Relaxed structures: Al5P4As

A uniaxial stress strained Al5P4As along [001]. Positive strain is tensile. The atoms and the rest of the lattice relaxed, so that the only stress is the imposed one.

Al5P4As (I-4), relaxed in PBE+D3(BJ) (VASP):
{"group": "I-4", "cell": {"a": 8.683, "c": 5.493}, "sites": [["Al", "2d", 0, 0.5, 0.75], ["Al", "8g", 0.1025, 0.7955, 0.2421], ["As", "2b", 0, 0, 0.5], ["P", "8g", 0.0998, 0.3019, 0]]}

Al5P4As (I-4), -2.4% uniaxial strain along [001], relaxed in r2SCAN (VASP):
{"group": "I-4", "cell": {"a": 8.787, "c": 5.376}, "sites": [["Al", "2d", 0, 0.5, 0.75], ["Al", "8g", 0.1022, 0.7958, 0.2428], ["As", "2b", 0, 0, 0.5], ["P", "8g", 0.0998, 0.3016, 0]]}

Al5P4As (I-4), -2.4% uniaxial strain along [001], relaxed in PBEsol (GPAW):
{"group": "I-4", "cell": {"a": 8.795, "c": 5.385}, "sites": [["Al", "2d", 0, 0.5, 0.75], ["Al", "8g", 0.1023, 0.7957, 0.2423], ["As", "2b", 0, 0, 0.5], ["P", "8g", 0.0999, 0.3017, 0.9999]]}

Al5P4As (I-4), -2.4% uniaxial strain along [001], relaxed in PBE+D3(BJ) (VASP):
{"group": "I-4", "cell": {"a": 8.756, "c": 5.361}, "sites": [["Al", "2d", 0, 0.5, 0.75], ["Al", "8g", 0.1024, 0.7955, 0.2419], ["As", "2b", 0, 0, 0.5], ["P", "8g", 0.0998, 0.3018, 0.9999]]}

Al5P4As (I-4), -1.2% uniaxial strain along [001], relaxed in r2SCAN (VASP):
{"group": "I-4", "cell": {"a": 8.751, "c": 5.442}, "sites": [["Al", "2d", 0, 0.5, 0.75], ["Al", "8g", 0.1023, 0.7958, 0.2428], ["As", "2b", 0, 0, 0.5], ["P", "8g", 0.0998, 0.3016, 0]]}

Al5P4As (I-4), -1.2% uniaxial strain along [001], relaxed in PBEsol (GPAW):
{"group": "I-4", "cell": {"a": 8.758, "c": 5.451}, "sites": [["Al", "2d", 0, 0.5, 0.75], ["Al", "8g", 0.1023, 0.7957, 0.2424], ["As", "2b", 0, 0, 0.5], ["P", "8g", 0.0999, 0.3018, 0]]}

Al5P4As (I-4), -1.2% uniaxial strain along [001], relaxed in PBE+D3(BJ) (VASP):
{"group": "I-4", "cell": {"a": 8.719, "c": 5.427}, "sites": [["Al", "2d", 0, 0.5, 0.75], ["Al", "8g", 0.1025, 0.7955, 0.242], ["As", "2b", 0, 0, 0.5], ["P", "8g", 0.0998, 0.3019, 0.9999]]}

Al5P4As (I-4), +1.2% uniaxial strain along [001], relaxed in r2SCAN (VASP):
{"group": "I-4", "cell": {"a": 8.683, "c": 5.575}, "sites": [["Al", "2d", 0, 0.5, 0.75], ["Al", "8g", 0.1023, 0.7958, 0.2429], ["As", "2b", 0, 0, 0.5], ["P", "8g", 0.0998, 0.3017, 0.0001]]}

Al5P4As (I-4), +1.2% uniaxial strain along [001], relaxed in PBEsol (GPAW):
{"group": "I-4", "cell": {"a": 8.686, "c": 5.583}, "sites": [["Al", "2d", 0, 0.5, 0.75], ["Al", "8g", 0.1024, 0.7957, 0.2425], ["As", "2b", 0, 0, 0.5], ["P", "8g", 0.0998, 0.3018, 0]]}

Al5P4As (I-4), +1.2% uniaxial strain along [001], relaxed in PBE+D3(BJ) (VASP):
{"group": "I-4", "cell": {"a": 8.649, "c": 5.559}, "sites": [["Al", "2d", 0, 0.5, 0.75], ["Al", "8g", 0.1026, 0.7955, 0.2422], ["As", "2b", 0, 0, 0.5], ["P", "8g", 0.0998, 0.3019, 0]]}

Al5P4As (I-4), +2.4% uniaxial strain along [001], relaxed in r2SCAN (VASP):
{"group": "I-4", "cell": {"a": 8.65, "c": 5.641}, "sites": [["Al", "2d", 0, 0.5, 0.75], ["Al", "8g", 0.1024, 0.7958, 0.243], ["As", "2b", 0, 0, 0.5], ["P", "8g", 0.0998, 0.3017, 0.0001]]}

Al5P4As (I-4), +2.4% uniaxial strain along [001], relaxed in PBEsol (GPAW):
{"group": "I-4", "cell": {"a": 8.653, "c": 5.649}, "sites": [["Al", "2d", 0, 0.5, 0.75], ["Al", "8g", 0.1024, 0.7957, 0.2426], ["As", "2b", 0, 0, 0.5], ["P", "8g", 0.0998, 0.3019, 0.0001]]}

Al5P4As (I-4), +2.4% uniaxial strain along [001], relaxed in PBE+D3(BJ) (VASP):
{"group": "I-4", "cell": {"a": 8.615, "c": 5.625}, "sites": [["Al", "2d", 0, 0.5, 0.75], ["Al", "8g", 0.1026, 0.7955, 0.2422], ["As", "2b", 0, 0, 0.5], ["P", "8g", 0.0998, 0.302, 0.0001]]}

Al5P4As (I-4), +2.4% uniaxial strain along [001], other dimensions held, relaxed in r2SCAN (VASP):
{"group": "I-4", "cell": {"a": 8.717, "c": 5.641}, "sites": [["Al", "2d", 0, 0.5, 0.75], ["Al", "8g", 0.1023, 0.7958, 0.243], ["As", "2b", 0, 0, 0.5], ["P", "8g", 0.0997, 0.3017, 0.0001]]}

Al5P4As (I-4), +2.4% uniaxial strain along [001], other dimensions held, relaxed in PBEsol (GPAW):
{"group": "I-4", "cell": {"a": 8.721, "c": 5.649}, "sites": [["Al", "2d", 0, 0.5, 0.75], ["Al", "8g", 0.1024, 0.7957, 0.2426], ["As", "2b", 0, 0, 0.5], ["P", "8g", 0.0998, 0.3018, 0.0001]]}

Al5P4As (I-4), +2.4% uniaxial strain along [001], other dimensions held, relaxed in PBE+D3(BJ) (VASP):
{"group": "I-4", "cell": {"a": 8.683, "c": 5.625}, "sites": [["Al", "2d", 0, 0.5, 0.75], ["Al", "8g", 0.1026, 0.7955, 0.2422], ["As", "2b", 0, 0, 0.5], ["P", "8g", 0.0998, 0.3019, 0.0001]]}
